Relaxed structures from a DFT study of Pb on C's site in SiC (F-43m)

They can include metastable forms and reference structures, such as a clean host or a free molecule. Learned potentials proposed many of the starting structures, and made any amorphous part.

A periodic cell (C71PbSi72), relaxed in r2SCAN:
144
Lattice="-8.7134 -6.535 6.535 -8.7134 -6.535 -6.535 8.7134 -6.535 6.535" pbc="T T T"
Si -6.289 -6.785 -4.108
C -7.624 -7.711 -3.18
C -5.361 -5.449 -3.179
Si -8.716 -10.9 -2.165
Si -10.88 -8.711 -2.18
Si -8.714 -6.539 -2.16
Si -6.534 -8.77 -2.121
Si -4.305 -6.544 -2.121
C -9.811 -11.982 -1.081
C -5.434 -11.984 -1.08
C -11.97 -9.793 -1.097
C -7.625 -9.839 -1.052
C -3.266 -9.802 -1.089
C -9.799 -7.629 -1.08
C -5.441 -7.636 -1.073
C -3.24 -5.447 -1.055
Si -8.718 -13.057 0.017
Si -10.897 -10.89 -0.001
Si -6.528 -10.908 0.017
Si -2.188 -10.89 0.001
Si -8.716 -8.727 0.009
Si -4.351 -8.716 0.009
Si 0 -8.699 -0.001
Si -6.539 -6.544 0.005
Si -2.163 -6.532 0.016
Si -4.37 -4.372 0.007
Si -2.226 -2.236 -0.004
C -9.811 -14.156 1.091
C -5.435 -14.156 1.092
C -11.985 -11.983 1.091
C -7.623 -11.983 1.092
C -3.261 -11.983 1.092
Pb 1.09 -11.983 1.092
C -9.811 -9.81 1.091
C -5.434 -9.81 1.093
C -1.172 -9.716 1.092
C -7.623 -7.637 1.091
C -3.293 -7.593 1.092
C 1.091 -7.625 1.091
C -5.467 -5.447 1.092
C -1.065 -5.448 1.092
C -3.292 -3.302 1.091
C 1.09 -3.271 1.092
C -1.172 -1.178 1.091
Si -8.717 -15.239 2.174
Si -10.897 -13.075 2.183
Si -6.529 -13.057 2.166
Si -2.187 -13.074 2.183
Si -13.058 -10.891 2.182
Si -8.718 -10.908 2.166
Si -4.348 -10.891 2.185
Si -10.895 -8.716 2.175
Si -6.53 -8.726 2.174
Si -2.228 -8.66 2.188
Si 2.182 -8.699 2.183
Si -8.706 -6.546 2.179
Si -4.371 -6.523 2.176
Si 0.007 -6.535 2.189
Si -2.162 -4.364 2.167
Si 2.174 -4.361 2.189
Si -0.001 -2.196 2.183
Si -0.245 -10.645 2.427
C -7.625 -14.126 3.235
C -7.621 -9.839 3.235
C -3.24 -5.448 3.238
C -11.97 -14.172 3.281
C -3.266 -14.163 3.272
C -9.811 -11.983 3.264
C -5.435 -11.982 3.265
C -11.98 -9.802 3.272
C -3.276 -9.794 3.282
C -9.805 -7.637 3.257
C -5.447 -7.629 3.264
C -1.092 -7.613 3.281
C 3.267 -7.619 3.273
C 1.09 -5.448 3.282
C -1.086 -3.276 3.273
C 3.273 -3.283 3.281
C -1.171 -11.981 3.356
C 1.092 -9.719 3.354
Si -6.534 -15.195 4.305
Si -8.716 -13.065 4.348
Si -6.53 -10.9 4.348
Si -8.712 -8.77 4.306
Si -6.533 -6.539 4.344
Si -4.305 -4.352 4.306
Si -10.88 -15.255 4.363
Si -4.351 -13.065 4.358
Si -10.895 -10.899 4.359
Si -2.226 -10.886 4.414
Si 2.181 -10.891 4.374
Si -4.366 -8.711 4.364
Si 0.002 -8.662 4.414
Si 4.348 -8.72 4.355
Si -2.181 -6.531 4.36
Si 2.184 -6.531 4.371
Si 4.362 -4.365 4.36
C -7.624 -16.255 5.363
C -9.8 -14.154 5.446
C -5.44 -14.148 5.438
C -7.623 -11.983 5.437
C 1.09 -11.982 5.449
C -9.805 -9.818 5.438
C -5.447 -9.811 5.446
C -7.622 -7.711 5.364
C -3.267 -7.628 5.446
C 5.439 -7.637 5.438
C -5.362 -5.447 5.362
C -3.292 -11.983 5.48
C -1.092 -9.793 5.462
C 3.266 -9.802 5.454
C 1.092 -7.591 5.484
Si -6.288 -17.18 6.292
Si -8.957 -6.784 6.293
Si -4.304 -15.195 6.531
Si -6.539 -13.07 6.529
Si -2.162 -13.058 6.543
Si -8.707 -10.896 6.529
Si 0.007 -10.885 6.54
Si -6.533 -8.732 6.535
Si -2.182 -8.715 6.544
Si 2.183 -8.705 6.545
Si -4.345 -6.539 6.535
Si 4.366 -6.541 6.535
Si -4.369 -10.899 6.551
C -5.36 -16.251 7.626
C -3.24 -14.128 7.627
C -5.467 -11.982 7.626
C -1.065 -11.983 7.627
C -3.24 -9.837 7.627
C 1.09 -9.793 7.627
C -5.361 -7.714 7.627
Si -4.37 -13.066 8.702
Si -2.162 -10.908 8.71
Si 2.174 -10.885 8.714
Si -4.305 -8.771 8.723
Si 4.363 -8.715 8.709
C -3.292 -11.983 9.773
C 1.09 -11.983 9.804
C -1.086 -9.803 9.798
C 3.273 -9.794 9.793
Si -2.227 -13.079 10.84
Si -0.001 -10.892 10.879
C -1.172 -11.984 11.898

A periodic cell (C71PbSi72, charge +2, atomic moments summing to 1.2 μB), relaxed in r2SCAN:
144
Lattice="-8.7134 -6.535 6.535 -8.7134 -6.535 -6.535 8.7134 -6.535 6.535" pbc="T T T"
Si -6.269 -6.822 -4.063
C -7.635 -7.691 -3.196
C -5.395 -5.44 -3.208
Si -10.88 -8.708 -2.183
Si -6.531 -8.775 -2.113
Si -4.305 -6.551 -2.12
C -9.81 -11.98 -1.085
C -11.968 -9.796 -1.103
C -7.633 -9.831 -1.059
C -3.265 -9.805 -1.09
C -9.805 -7.63 -1.075
C -5.444 -7.634 -1.077
C -3.246 -5.444 -1.066
Si -8.718 -13.056 0.014
Si -10.892 -10.889 -0.003
Si -6.532 -10.905 0.014
Si -2.203 -10.893 0.006
Si -8.717 -8.722 0.013
Si -4.352 -8.721 0.009
Si -6.538 -6.544 0.012
Si -2.162 -6.537 0.008
Si -4.367 -4.368 0.003
Si -2.231 -2.232 -0.015
C -9.81 -14.154 1.091
C -5.44 -14.153 1.086
C -11.98 -11.983 1.09
C -7.624 -11.98 1.089
C -3.268 -11.984 1.09
Pb 1.094 -11.931 1.093
C -9.808 -9.81 1.091
C -5.438 -9.81 1.089
C -1.146 -9.751 1.093
C -7.624 -7.633 1.093
C -3.283 -7.605 1.084
C 1.088 -7.624 1.091
C -5.456 -5.447 1.088
C -1.07 -5.446 1.08
C -3.285 -3.288 1.09
C 1.091 -3.277 1.09
C -1.142 -1.146 1.098
Si -10.89 -13.073 2.183
Si -6.532 -13.055 2.165
Si -2.208 -13.068 2.191
Si -13.046 -10.89 2.173
Si -8.715 -10.906 2.167
Si -4.357 -10.89 2.184
Si -10.893 -8.721 2.172
Si -6.529 -8.724 2.169
Si -2.227 -8.665 2.193
Si 2.175 -8.695 2.177
Si -8.71 -6.541 2.172
Si -4.36 -6.525 2.169
Si 0.001 -6.531 2.183
Si -2.158 -4.361 2.157
Si 2.174 -4.369 2.19
Si 0.003 -2.212 2.181
Si -0.292 -10.654 2.491
C -7.627 -14.13 3.234
C -7.614 -9.832 3.241
C -3.228 -5.449 3.225
C -11.973 -14.167 3.279
C -3.269 -14.162 3.272
C -9.805 -11.984 3.265
C -5.438 -11.982 3.263
C -11.981 -9.805 3.27
C -3.278 -9.796 3.281
C 1.089 -9.741 3.344
C -9.803 -7.633 3.26
C -5.442 -7.629 3.255
C -1.092 -7.617 3.275
C 3.261 -7.624 3.27
C 1.084 -5.447 3.276
C -1.087 -3.273 3.267
C 3.268 -3.277 3.278
C -1.19 -11.992 3.377
Si -6.527 -15.191 4.292
Si -8.711 -13.066 4.348
Si -6.529 -10.903 4.349
Si -8.715 -8.774 4.295
Si 4.344 -8.723 4.35
Si -6.521 -6.533 4.318
Si -4.285 -4.348 4.278
Si -10.879 -15.257 4.364
Si -4.357 -13.064 4.359
Si -0.011 -13.073 4.398
Si -10.891 -10.902 4.351
Si -2.251 -10.886 4.434
Si 2.171 -10.89 4.394
Si -4.368 -8.708 4.362
Si -0.009 -8.656 4.418
Si -2.178 -6.528 4.356
Si 2.176 -6.53 4.364
Si -0.004 -4.365 4.366
Si 4.358 -4.366 4.364
C -5.341 -5.453 5.336
C -7.622 -16.268 5.364
C -9.796 -14.161 5.444
C -5.444 -14.153 5.438
C -7.62 -11.984 5.438
C -9.803 -9.81 5.438
C -5.448 -9.807 5.447
C -7.613 -7.683 5.383
C -3.266 -7.628 5.444
C 5.436 -7.632 5.437
C 3.27 -5.448 5.448
C -3.306 -11.985 5.49
C 1.087 -11.984 5.459
C -1.098 -9.795 5.461
C 3.265 -9.801 5.455
C 1.091 -7.595 5.476
Si -6.243 -17.181 6.222
Si -8.987 -6.822 6.252
Si -8.706 -15.231 6.535
Si -4.304 -15.197 6.52
Si -6.538 -13.069 6.53
Si -2.173 -13.06 6.546
Si -8.705 -10.902 6.524
Si -0.002 -10.884 6.545
Si -6.536 -8.745 6.535
Si -2.182 -8.707 6.545
Si 2.178 -8.703 6.544
Si -4.328 -6.531 6.524
Si 4.353 -6.536 6.532
Si -4.38 -10.898 6.558
C -5.382 -16.278 7.62
C -3.248 -14.14 7.631
C -5.466 -11.986 7.633
C -1.078 -11.981 7.627
C -3.254 -9.823 7.624
C 1.088 -9.795 7.623
C -5.398 -7.675 7.62
Si -4.37 -13.072 8.706
Si -2.169 -10.902 8.71
Si 2.179 -10.883 8.701
Si -4.307 -8.766 8.732
Si -0.001 -8.704 8.704
Si 4.359 -8.705 8.705
C -3.287 -11.979 9.782
C 1.094 -11.981 9.792
C -1.088 -9.801 9.795
C 3.276 -9.794 9.784
Si -2.23 -13.085 10.837
Si 0.009 -10.887 10.857
C -1.138 -11.974 11.924

A periodic cell (C71PbSi72, charge +4, atomic moments summing to 1.2 μB), relaxed in r2SCAN:
144
Lattice="-8.7134 -6.535 6.535 -8.7134 -6.535 -6.535 8.7134 -6.535 6.535" pbc="T T T"
C -9.816 -7.64 -5.423
Si -6.23 -6.886 -4.047
C -7.634 -7.694 -3.198
C -5.411 -5.444 -3.228
Si -4.357 -10.902 -2.165
Si -10.879 -8.709 -2.182
Si -6.524 -8.785 -2.103
Si -4.301 -6.563 -2.118
Si -8.714 -6.539 -2.133
C -9.807 -11.982 -1.083
C -11.971 -9.798 -1.095
C -7.632 -9.834 -1.058
C -3.267 -9.805 -1.087
C -9.803 -7.63 -1.08
C -5.444 -7.633 -1.077
C -3.254 -5.438 -1.071
Si -8.718 -13.059 0.015
Si -10.883 -10.891 0
Si -6.533 -10.908 0.018
Si -2.22 -10.886 0.014
Si -8.714 -8.724 0.012
Si -4.357 -8.722 0.012
Si -0.002 -8.674 0.001
Si -6.536 -6.541 0.013
Si -2.169 -6.533 0.009
Si -4.367 -4.363 0.004
Si -2.232 -2.24 -0.023
C -9.806 -14.158 1.092
C -5.442 -14.158 1.09
C -11.976 -11.985 1.091
C -7.624 -11.982 1.094
C -3.273 -11.982 1.093
Pb 1.134 -11.944 1.134
C -9.806 -9.807 1.094
C -5.441 -9.809 1.092
C -1.155 -9.739 1.084
C -7.622 -7.633 1.091
C -3.289 -7.601 1.083
C 1.087 -7.62 1.091
C -5.454 -5.441 1.091
C -1.078 -5.447 1.087
C -3.275 -3.281 1.1
C 1.092 -3.28 1.095
Si -4.356 -15.24 2.174
Si -10.882 -13.076 2.184
Si -6.533 -13.058 2.167
Si -2.219 -13.06 2.19
Si -13.037 -10.902 2.174
Si -8.716 -10.904 2.171
Si -4.366 -10.889 2.187
Si -10.894 -8.727 2.172
Si -6.529 -8.72 2.17
Si 2.17 -8.68 2.177
Si -2.245 -8.647 2.201
Si -8.706 -6.543 2.168
Si -4.368 -6.524 2.173
Si 0.002 -6.527 2.187
Si -2.16 -4.364 2.171
Si 2.177 -4.373 2.192
Si 0.012 -2.225 2.19
Si -0.344 -10.586 2.491
C -7.633 -14.132 3.241
C -3.244 -5.454 3.242
C -11.97 -14.17 3.277
C -3.267 -14.162 3.27
C -9.805 -11.981 3.268
C -5.442 -11.983 3.267
C -1.156 -11.991 3.339
C -11.985 -9.806 3.27
C -7.61 -9.822 3.252
C -3.278 -9.796 3.28
C 1.094 -9.765 3.31
C -9.801 -7.631 3.265
C -5.445 -7.627 3.263
C -1.093 -7.617 3.276
C 3.263 -7.626 3.271
C 1.087 -5.449 3.279
C -1.087 -3.273 3.27
C 3.271 -3.281 3.279
Si -6.525 -15.179 4.288
Si -10.893 -10.903 4.349
Si -8.727 -8.78 4.295
Si -6.527 -6.529 4.311
Si -4.288 -4.34 4.29
Si -10.879 -15.257 4.366
Si -8.714 -13.063 4.352
Si -4.357 -13.064 4.354
Si -6.529 -10.904 4.355
Si -2.245 -10.875 4.431
Si 2.171 -10.898 4.396
Si -4.368 -8.707 4.367
Si -0.018 -8.656 4.421
Si 4.342 -8.725 4.351
Si -2.178 -6.528 4.366
Si 2.178 -6.531 4.366
Si -0.002 -4.368 4.369
C -7.636 -16.275 5.381
C -9.802 -14.155 5.445
C -5.445 -14.154 5.441
C -7.622 -11.983 5.442
C -9.799 -9.81 5.444
C -5.446 -9.81 5.448
C 3.264 -9.804 5.45
C -7.6 -7.65 5.424
C -3.267 -7.628 5.446
C 5.442 -7.631 5.444
C -5.381 -5.459 5.379
C -3.291 -11.993 5.476
C 1.088 -11.985 5.456
C -1.093 -9.799 5.459
C 1.095 -7.606 5.47
C 3.271 -5.45 5.452
Si -6.233 -17.126 6.184
Si -9.034 -6.867 6.203
Si -4.303 -15.196 6.511
Si -6.538 -13.063 6.533
Si -2.17 -13.068 6.543
Si -8.705 -10.907 6.533
Si 0.001 -10.89 6.548
Si -6.527 -8.762 6.547
Si -2.178 -8.708 6.547
Si 2.178 -8.709 6.545
Si -4.318 -6.538 6.537
Si 4.347 -6.538 6.537
Si -4.369 -10.9 6.551
C -5.418 -16.31 7.63
C -3.257 -14.148 7.637
C -5.454 -11.985 7.631
C -1.079 -11.989 7.628
C -3.244 -9.831 7.62
C 1.086 -9.797 7.625
C -5.38 -7.695 7.618
Si -4.369 -13.071 8.712
Si -2.162 -10.904 8.71
Si 2.177 -10.882 8.702
Si -4.289 -8.785 8.736
Si -0.003 -8.707 8.707
C -3.277 -11.976 9.792
C 1.092 -11.981 9.794
C -1.089 -9.805 9.8
C 3.272 -9.797 9.795
Si -2.235 -13.097 10.834
Si 0.011 -10.886 10.847
C -1.106 -11.963 11.963

A periodic cell (C71PbSi72, charge +1, atomic moments summing to 0.6 μB), relaxed in r2SCAN:
144
Lattice="-8.7134 -6.535 6.535 -8.7134 -6.535 -6.535 8.7134 -6.535 6.535" pbc="T T T"
Si -6.289 -6.831 -4.107
C -7.625 -7.722 -3.173
C -5.381 -5.453 -3.199
Si -8.714 -10.903 -2.165
Si -10.88 -8.711 -2.181
Si -8.716 -6.542 -2.155
Si -6.532 -8.78 -2.113
Si -4.309 -6.548 -2.126
C -9.81 -11.982 -1.081
C -5.436 -11.986 -1.083
C -11.971 -9.796 -1.099
C -3.266 -9.803 -1.091
C -9.802 -7.631 -1.08
C -5.441 -7.637 -1.076
C -3.245 -5.443 -1.063
C -7.626 -9.842 -1.05
Si -8.717 -13.058 0.016
Si -10.895 -10.891 -0.001
Si -6.53 -10.91 0.017
Si -2.197 -10.881 0.007
Si -8.714 -8.726 0.009
Si -4.352 -8.716 0.009
Si -0.004 -8.692 -0.003
Si -6.536 -6.543 0.004
Si -2.166 -6.53 0.011
Si -4.365 -4.366 0.004
Si -2.218 -2.227 -0.01
C -9.81 -14.154 1.092
C -5.436 -14.155 1.088
C -11.985 -11.984 1.089
C -7.623 -11.981 1.092
C -3.262 -11.981 1.091
Pb 1.123 -11.946 1.131
C -9.809 -9.809 1.092
C -5.436 -9.811 1.09
C -1.18 -9.71 1.09
C -7.621 -7.636 1.089
C -3.295 -7.591 1.087
C 1.089 -7.624 1.089
C -5.461 -5.442 1.088
C -1.067 -5.447 1.087
C -3.278 -3.288 1.092
C 1.093 -3.274 1.091
C -1.131 -1.139 1.098
Si -10.895 -13.074 2.183
Si -6.53 -13.056 2.164
Si -2.196 -13.064 2.192
Si -13.057 -10.898 2.178
Si -8.716 -10.905 2.168
Si -4.352 -10.889 2.184
Si -10.895 -8.719 2.173
Si -6.528 -8.723 2.17
Si -2.235 -8.651 2.188
Si 2.174 -8.698 2.18
Si -8.704 -6.544 2.171
Si -4.368 -6.52 2.171
Si 0.005 -6.533 2.187
Si -2.158 -4.364 2.165
Si 2.177 -4.366 2.191
Si 0.01 -2.208 2.192
Si -0.283 -10.639 2.432
C -7.627 -14.124 3.231
C -7.616 -9.83 3.241
C -3.237 -5.448 3.233
C -11.97 -14.171 3.278
C -3.265 -14.163 3.27
C -9.809 -11.981 3.264
C -5.436 -11.982 3.263
C -11.982 -9.804 3.269
C -3.277 -9.793 3.279
C 1.087 -9.731 3.343
C -9.8 -7.633 3.259
C -5.444 -7.628 3.259
C -1.093 -7.612 3.278
C 3.266 -7.623 3.271
C 1.09 -5.449 3.279
C -1.086 -3.277 3.271
C 3.275 -3.285 3.28
C -1.179 -11.982 3.362
Si -6.533 -15.187 4.293
Si -8.714 -13.063 4.347
Si -6.528 -10.902 4.349
Si -8.711 -8.768 4.303
Si -6.522 -6.533 4.327
Si -4.297 -4.35 4.294
Si -10.881 -15.254 4.361
Si -4.353 -13.064 4.357
Si -10.894 -10.899 4.354
Si -2.236 -10.885 4.421
Si 2.176 -10.894 4.376
Si -4.364 -8.71 4.362
Si -0.004 -8.661 4.413
Si 4.348 -8.72 4.353
Si -2.179 -6.529 4.359
Si 2.181 -6.532 4.368
Si 4.362 -4.366 4.363
C -7.628 -16.247 5.351
C -9.801 -14.152 5.442
C -5.443 -14.149 5.436
C -7.621 -11.983 5.437
C 1.089 -11.984 5.449
C -9.799 -9.811 5.439
C -5.445 -9.812 5.444
C -7.609 -7.685 5.386
C -3.265 -7.628 5.444
C 5.445 -7.632 5.44
C -5.357 -5.45 5.351
C -3.296 -11.986 5.482
C -1.093 -9.795 5.46
C 3.267 -9.802 5.451
C 1.093 -7.595 5.479
Si -6.295 -17.184 6.236
Si -8.959 -6.795 6.268
Si -4.313 -15.203 6.524
Si -6.537 -13.069 6.53
Si -2.167 -13.063 6.542
Si -8.704 -10.9 6.53
Si 0.004 -10.887 6.539
Si -6.521 -8.743 6.541
Si -2.179 -8.713 6.544
Si 2.181 -8.705 6.542
Si -4.338 -6.542 6.532
Si 4.362 -6.538 6.535
Si -4.369 -10.901 6.553
C -5.389 -16.28 7.62
C -3.248 -14.139 7.628
C -5.462 -11.984 7.631
C -1.069 -11.987 7.624
C -3.237 -9.84 7.624
C 1.09 -9.794 7.624
C -5.355 -7.722 7.625
Si -4.367 -13.07 8.706
Si -2.159 -10.908 8.707
Si 2.177 -10.882 8.706
Si -4.297 -8.778 8.723
Si -0.001 -8.703 8.704
Si 4.362 -8.709 8.707
C -3.281 -11.982 9.781
C 1.093 -11.981 9.797
C -1.087 -9.801 9.794
C 3.274 -9.792 9.788
Si -2.221 -13.081 10.842
Si 0.008 -10.881 10.862
C -1.138 -11.973 11.925

A periodic cell (C71PbSi72, charge +3, atomic moments summing to 1.9 μB), relaxed in r2SCAN:
144
Lattice="-8.7134 -6.535 6.535 -8.7134 -6.535 -6.535 8.7134 -6.535 6.535" pbc="T T T"
Si -6.234 -6.838 -4.055
C -7.631 -7.683 -3.209
C -5.388 -5.44 -3.209
Si -10.879 -8.708 -2.184
Si -6.525 -8.776 -2.116
Si -4.297 -6.553 -2.117
Si -8.711 -6.536 -2.14
C -9.807 -11.981 -1.086
C -5.44 -11.982 -1.085
C -11.971 -9.796 -1.097
C -7.63 -9.829 -1.063
C -3.266 -9.802 -1.09
C -9.8 -7.627 -1.083
C -5.443 -7.632 -1.079
C -3.246 -5.441 -1.066
Si -13.035 -13.07 0.002
Si -8.716 -13.057 0.013
Si -10.885 -10.889 -0.003
Si -6.531 -10.905 0.014
Si -2.211 -10.894 0.002
Si -8.714 -8.723 0.009
Si -4.355 -8.72 0.008
Si -6.537 -6.543 0.011
Si -2.165 -6.532 0.01
Si -4.368 -4.368 0.005
Si -2.235 -2.24 -0.016
C -9.806 -14.157 1.089
C -5.44 -14.157 1.09
C -11.976 -11.982 1.09
C -7.623 -11.982 1.089
C -3.27 -11.982 1.09
Pb 1.09 -11.985 1.091
C -9.806 -9.807 1.09
C -5.439 -9.808 1.09
C -1.144 -9.746 1.083
C -7.623 -7.634 1.09
C -3.285 -7.602 1.083
C 1.09 -7.619 1.09
C -5.457 -5.446 1.09
C -1.075 -5.447 1.089
C -3.286 -3.292 1.095
C 1.091 -3.277 1.09
C -1.145 -1.148 1.097
Si -10.884 -13.075 2.182
Si -6.531 -13.058 2.166
Si -2.211 -13.07 2.178
Si -13.035 -10.894 2.178
Si -8.715 -10.905 2.166
Si -4.361 -10.89 2.183
Si -10.89 -8.721 2.172
Si -6.531 -8.722 2.17
Si -2.236 -8.654 2.196
Si 2.179 -8.678 2.179
Si -8.709 -6.544 2.17
Si -4.368 -6.526 2.174
Si 0.004 -6.527 2.186
Si -2.164 -4.362 2.169
Si 2.176 -4.368 2.186
Si 0.002 -2.216 2.179
Si -0.299 -10.592 2.481
C -7.63 -14.135 3.242
C -7.615 -9.829 3.242
C -3.246 -5.454 3.245
C -11.971 -14.168 3.276
C -3.266 -14.161 3.27
C -9.806 -11.982 3.264
C -5.44 -11.982 3.265
C -1.145 -11.989 3.327
C -11.98 -9.803 3.269
C -3.275 -9.796 3.277
C 1.099 -9.747 3.325
C -9.803 -7.633 3.26
C -5.445 -7.627 3.263
C -1.09 -7.617 3.275
C 3.268 -7.621 3.27
C 1.09 -5.447 3.277
C -1.087 -3.273 3.269
C 3.271 -3.278 3.275
Si -6.525 -15.187 4.295
Si -8.715 -13.063 4.349
Si -6.531 -10.901 4.35
Si -8.721 -8.777 4.296
Si -6.535 -6.537 4.32
Si -4.297 -4.341 4.296
Si -10.879 -15.256 4.363
Si -4.355 -13.064 4.352
Si -10.891 -10.9 4.352
Si -2.235 -10.876 4.419
Si 2.178 -10.893 4.394
Si -4.367 -8.709 4.364
Si -0.008 -8.653 4.419
Si 4.347 -8.721 4.351
Si -2.177 -6.529 4.363
Si 2.182 -6.528 4.365
Si -0.002 -4.365 4.365
Si 4.359 -4.365 4.363
C -7.631 -16.282 5.389
C -9.8 -14.156 5.445
C -5.442 -14.152 5.44
C -7.623 -11.982 5.438
C -9.803 -9.812 5.44
C -5.446 -9.809 5.445
C -7.614 -7.682 5.389
C -3.267 -7.626 5.445
C 5.439 -7.633 5.439
C -5.388 -5.455 5.387
C -3.286 -11.989 5.47
C 1.091 -11.982 5.454
C -1.09 -9.796 5.456
C 3.267 -9.802 5.451
C 1.097 -7.599 5.472
Si -6.232 -17.126 6.233
Si -9.011 -6.837 6.235
Si -8.711 -15.213 6.535
Si -4.297 -15.189 6.518
Si -6.537 -13.062 6.528
Si -2.164 -13.062 6.541
Si -8.709 -10.902 6.528
Si -4.368 -10.898 6.546
Si 0.004 -10.886 6.545
Si -6.536 -8.752 6.536
Si -2.178 -8.709 6.543
Si 2.182 -8.707 6.544
Si 4.352 -6.54 6.533
C -5.388 -16.28 7.631
C -3.247 -14.137 7.632
C -5.457 -11.982 7.624
C -1.075 -11.982 7.625
C -3.247 -9.827 7.618
C 1.089 -9.795 7.625
C -5.388 -7.684 7.617
Si -4.368 -13.066 8.704
Si -2.165 -10.903 8.709
Si 2.176 -10.885 8.704
Si -4.297 -8.775 8.731
Si -0.002 -8.706 8.706
Si 4.359 -8.709 8.706
C -3.286 -11.976 9.78
C 1.09 -11.982 9.796
C -1.087 -9.803 9.798
C 3.271 -9.796 9.794
Si -2.235 -13.088 10.832
Si 0.002 -10.893 10.856
C -1.144 -11.975 11.924

A periodic cell (C35PbSi36, charge +4, net moment 2 μB), relaxed in HSE06:
72
Lattice="0 -4.3567 8.7134 8.7134 0 4.3567 -4.3567 8.7134 0" pbc="T T T"
Pb 1.146 1.136 1.14
C -1.155 3.338 1.073
Si -2.248 4.418 2.194
Si 0.059 6.469 2.18
Si 2.495 -0.35 2.494
Si -0.367 2.497 2.484
C 1.078 -1.149 3.334
C -1.15 1.088 3.334
C 3.311 1.091 3.304
C 1.102 3.29 3.28
C -1.087 5.443 3.278
C 3.265 5.437 3.262
C 1.101 7.616 3.267
Si 2.147 6.478 4.337
Si -0.002 0.008 4.391
Si 4.415 -0.005 4.405
Si 2.183 2.183 4.376
Si 6.498 2.194 4.364
Si 4.351 4.348 4.355
Si -0.013 4.384 4.404
Si -2.172 6.481 4.424
C 3.281 -1.089 5.448
C 1.079 1.12 5.425
C 3.271 3.267 5.442
C 1.121 5.435 5.444
C 5.414 5.465 5.439
C 5.459 1.105 5.465
C -1.096 3.271 5.456
C -3.28 5.423 5.469
C 3.253 7.625 5.466
Si 0 -2.17 6.501
Si 6.512 0.023 6.548
Si 2.192 0.071 6.474
Si -0.003 2.187 6.542
Si 4.357 2.195 6.537
Si 2.196 4.344 6.543
Si -2.181 4.361 6.52
Si 0.068 6.546 6.491
Si 4.352 6.513 6.547
C 5.455 -1.084 7.621
C 1.075 -1.026 7.552
C -1.095 1.094 7.62
C 3.276 1.094 7.616
C -3.256 3.259 7.626
C 1.094 3.263 7.618
C 5.438 3.277 7.636
C -1.028 5.436 7.561
C 3.263 5.447 7.627
Si 2.484 -1.866 8.349
Si 6.544 -2.171 8.706
Si 0 0.032 8.704
Si 4.398 0.04 8.692
Si -2.178 2.144 8.726
Si 2.181 2.176 8.698
Si 0.031 4.35 8.702
Si 4.343 4.361 8.716
Si 6.479 2.2 8.775
C 5.437 -3.258 9.78
C 3.3 -1.073 9.806
C 7.616 -1.086 9.802
C 1.116 1.065 9.786
C 5.44 1.084 9.831
C -1.025 3.201 9.791
C 3.261 3.263 9.803
Si 4.326 2.128 10.849
Si 2.128 4.347 10.83
Si 4.388 -2.185 10.886
Si 2.182 0.007 10.873
Si 6.539 -0.008 10.905
C 7.592 -3.24 11.957
C 5.438 -1.089 11.978
Si 4.008 4.037 12.73

A periodic cell (C35PbSi36, charge +3, net moment 3 μB), relaxed in HSE06:
72
Lattice="0 -4.3567 8.7134 8.7134 0 4.3567 -4.3567 8.7134 0" pbc="T T T"
Pb 1.093 1.085 1.089
C -1.142 3.327 1.078
Si -2.238 4.409 2.191
Si 0.051 6.472 2.18
Si 2.493 -0.315 2.491
Si -0.306 2.496 2.485
C 1.08 -1.145 3.326
C -1.131 1.087 3.322
C 3.328 1.095 3.321
C 1.106 3.325 3.314
C -1.089 5.441 3.278
C 3.266 5.436 3.264
C 1.092 7.61 3.266
Si 2.142 6.474 4.346
Si 0.002 0.005 4.388
Si 4.419 -0.006 4.408
Si 2.187 2.191 4.377
Si 6.509 2.183 4.359
Si -0.009 4.39 4.414
Si 4.352 4.351 4.354
Si -2.174 6.482 4.418
C 3.279 -1.091 5.448
C 1.084 1.116 5.426
C 3.276 3.269 5.448
C 5.419 5.462 5.441
C 5.468 1.1 5.471
C -1.093 3.267 5.453
C -3.28 5.418 5.467
C 1.103 5.433 5.457
C 3.212 7.576 5.454
Si -0.006 -2.183 6.507
Si 6.523 0.007 6.545
Si 2.191 0.059 6.48
Si -0.003 2.183 6.539
Si 4.361 2.191 6.54
Si -2.189 4.344 6.522
Si 2.19 4.345 6.545
Si 0.056 6.542 6.501
Si 4.343 6.513 6.54
C 5.453 -1.088 7.621
C 1.078 -1.037 7.562
C -1.089 1.088 7.619
C 3.277 1.089 7.614
C -3.268 3.206 7.578
C 1.091 3.259 7.619
C 5.444 3.274 7.633
C -1.047 5.434 7.571
C 3.264 5.442 7.63
Si 2.482 -1.868 8.402
Si 6.54 -2.176 8.707
Si 0.003 0.027 8.707
Si 4.408 0.042 8.695
Si -2.185 2.145 8.713
Si 2.183 2.174 8.697
Si 0.02 4.349 8.699
Si 4.342 4.351 8.716
Si 6.491 2.194 8.765
C 5.427 -3.264 9.773
C 7.62 -1.091 9.801
C 3.326 -1.045 9.809
C 1.115 1.065 9.789
C 5.454 1.079 9.812
C -1.036 3.205 9.791
C 3.258 3.255 9.798
Si 4.337 2.122 10.844
Si 2.125 4.343 10.831
Si 4.39 -2.181 10.887
Si 2.189 0.011 10.882
Si 6.541 -0.008 10.898
C 7.561 -3.26 11.924
C 5.446 -1.088 11.982
Si 4.042 4.049 12.759
